Relaxed structures: ZrZn5

In ZrZn5, a fraction x of the Zr atoms was replaced by Ti. Every composition used one cell of 12 atoms with 2 of these sites, and the atoms and the lattice relaxed.

ZrZn5 (P2/m), relaxed in r2SCAN (our DFT code):
{"group": "P2/m", "cell": {"a": 4.033, "b": 4.125, "c": 5.985, "beta": 109.58}, "sites": [["Zn", "1e", 0.5, 0.5, 0], ["Zn", "2m", 0.3185, 0, 0.6372], ["Zn", "2n", 0.1679, 0.5, 0.3347], ["Zr", "1a", 0, 0, 0]]}

ZrZn5 (P2/m), relaxed in PBEsol (our DFT code):
{"group": "P2/m", "cell": {"a": 4.002, "b": 4.094, "c": 5.957, "beta": 109.52}, "sites": [["Zn", "1e", 0.5, 0.5, 0], ["Zn", "2m", 0.3194, 0, 0.6388], ["Zn", "2n", 0.1676, 0.5, 0.3343], ["Zr", "1a", 0, 0, 0]]}

ZrZn5 (P2/m), relaxed in vdW-DF3-opt1 (Quantum ESPRESSO):
{"group": "P2/m", "cell": {"a": 3.999, "b": 4.094, "c": 5.963, "beta": 109.49}, "sites": [["Zn", "1e", 0.5, 0.5, 0], ["Zn", "2m", 0.3196, 0, 0.6392], ["Zn", "2n", 0.1673, 0.5, 0.334], ["Zr", "1a", 0, 0, 0]]}

ZrZn5 (P2/m), relaxed in r2SCAN+SOC (our DFT code):
{"group": "P2/m", "cell": {"a": 4.035, "b": 4.126, "c": 5.98, "beta": 109.62}, "sites": [["Zn", "1e", 0.5, 0.5, 0], ["Zn", "2m", 0.3183, 0, 0.6369], ["Zn", "2n", 0.1676, 0.5, 0.3346], ["Zr", "1a", 0, 0, 0]]}

ZrZn5 (P2/m), relaxed in HSE06 (our DFT code):
{"group": "P2/m", "cell": {"a": 4.08, "b": 4.175, "c": 6.05, "beta": 109.6}, "sites": [["Zn", "1e", 0.5, 0.5, 0], ["Zn", "2m", 0.32, 0, 0.64], ["Zn", "2n", 0.1656, 0.5, 0.3308], ["Zr", "1a", 0, 0, 0]]}

ZrTiZn10 (C2/m), relaxed in PBEsol (our DFT code):
{"group": "C2/m", "cell": {"a": 7.914, "b": 8.074, "c": 5.889, "beta": 109.45}, "sites": [["Ti", "2a", 0, 0, 0], ["Zn", "4e", 0.25, 0.25, 0], ["Zn", "4i", 0.1572, 0, 0.6522], ["Zn", "4i", 0.1641, 0.5, 0.6362], ["Zn", "8j", 0.0829, 0.2431, 0.3299], ["Zr", "2b", 0, 0.5, 0]]}

ZrTiZn10 (C2/m), relaxed in vdW-DF3-opt1 (Quantum ESPRESSO):
{"group": "C2/m", "cell": {"a": 7.908, "b": 8.074, "c": 5.892, "beta": 109.42}, "sites": [["Ti", "2a", 0, 0, 0], ["Zn", "4e", 0.25, 0.25, 0], ["Zn", "4i", 0.1571, 0, 0.6529], ["Zn", "4i", 0.1643, 0.5, 0.6363], ["Zn", "8j", 0.0827, 0.2429, 0.3293], ["Zr", "2b", 0, 0.5, 0]]}

ZrTiZn10 (C2/m), relaxed in r2SCAN+SOC (our DFT code):
{"group": "C2/m", "cell": {"a": 7.97, "b": 8.131, "c": 5.915, "beta": 109.53}, "sites": [["Ti", "2a", 0, 0, 0], ["Zn", "4e", 0.25, 0.25, 0], ["Zn", "4i", 0.1568, 0, 0.6509], ["Zn", "4i", 0.1638, 0.5, 0.6346], ["Zn", "8j", 0.0829, 0.2428, 0.3298], ["Zr", "2b", 0, 0.5, 0]]}

ZrTiZn10 (C2/m), relaxed in HSE06 (our DFT code):
{"group": "C2/m", "cell": {"a": 8.071, "b": 8.232, "c": 5.978, "beta": 109.52}, "sites": [["Ti", "2a", 0, 0, 0], ["Zn", "4e", 0.25, 0.25, 0], ["Zn", "4i", 0.1576, 0, 0.6535], ["Zn", "4i", 0.1642, 0.5, 0.6371], ["Zn", "8j", 0.0819, 0.2426, 0.326], ["Zr", "2b", 0, 0.5, 0]]}

TiZn5 (P2/m), relaxed in r2SCAN (our DFT code):
{"group": "P2/m", "cell": {"a": 3.911, "b": 3.988, "c": 5.887, "beta": 109.31}, "sites": [["Ti", "1a", 0, 0, 0], ["Zn", "1e", 0.5, 0.5, 0], ["Zn", "2m", 0.3249, 0, 0.6498], ["Zn", "2n", 0.1627, 0.5, 0.3253]]}

TiZn5 (P2/m), relaxed in PBEsol (our DFT code):
{"group": "P2/m", "cell": {"a": 3.886, "b": 3.961, "c": 5.863, "beta": 109.27}, "sites": [["Ti", "1a", 0, 0, 0], ["Zn", "1e", 0.5, 0.5, 0], ["Zn", "2m", 0.3254, 0, 0.6507], ["Zn", "2n", 0.1627, 0.5, 0.3255]]}

TiZn5 (P2/m), relaxed in vdW-DF3-opt1 (Quantum ESPRESSO):
{"group": "P2/m", "cell": {"a": 3.88, "b": 3.96, "c": 5.868, "beta": 109.24}, "sites": [["Ti", "1a", 0, 0, 0], ["Zn", "1e", 0.5, 0.5, 0], ["Zn", "2m", 0.3257, 0, 0.6513], ["Zn", "2n", 0.1625, 0.5, 0.3246]]}
